Tetragonal Cu2HgSnO4 from first principles

Cu2HgSnO4 was modelled from Cu2HgSnS4 (I-42m) by replacing S by O.

How was it computed?
The geometry is from PBEsol (VASP, 520 eV cutoff) under symmetry constraints. Values from the machine-learned potential SevenNet-0 follow a separate relaxation.

Computing times, on virtual CPUs of a shared server
Method | k-points | One run
PBEsol (VASP) | 11×11×11 | 3.3 min on 6 CPUs
SevenNet-0 | n/a | under 1 s on 1 CPU
One run is the wall time to compute the 8-atom cell from scratch, at fixed geometry with those k-points, plus any analysis of its bands, orbitals and charges, which differs between methods.

A machine-learned potential finds that this structure, once disturbed, distorts and gains at least 37 meV per atom. The density of states is a broadened average over interpolated bands, and can be 20% or more from the value at the Fermi level itself. PBEsol often misses the gap of magnetic compounds like this one. The spins were started parallel, and another order may lie lower.

What does the calculation predict?
Method | Formation energy (eV/atom) | Spin moment per atom (μB) | Volume per atom (Å³) | Density of states at E_F (states/eV per atom)
PBEsol | −0.685 | 0.05 | 13.70 | 0.52
SevenNet-0 | −0.677 | n/a | 14.28 | n/a

It has no band gap in PBEsol, and the states at the Fermi level are mainly Cu d and O p.

What is known of its stability?
At 0 K, SevenNet-0 finds it unstable, with imaginary vibration at the zone centre (down to 54i cm⁻¹).

Where are the atoms?
The crystal is tetragonal, I-42m (No. 121), with a = 5.127 Å, c = 8.337 Å. Its sites are O 8i (0.223, 0.223, 0.356); Cu 4d (0, 1/2, 1/4); Sn 2b (0, 0, 1/2); Hg 2a (0, 0, 0).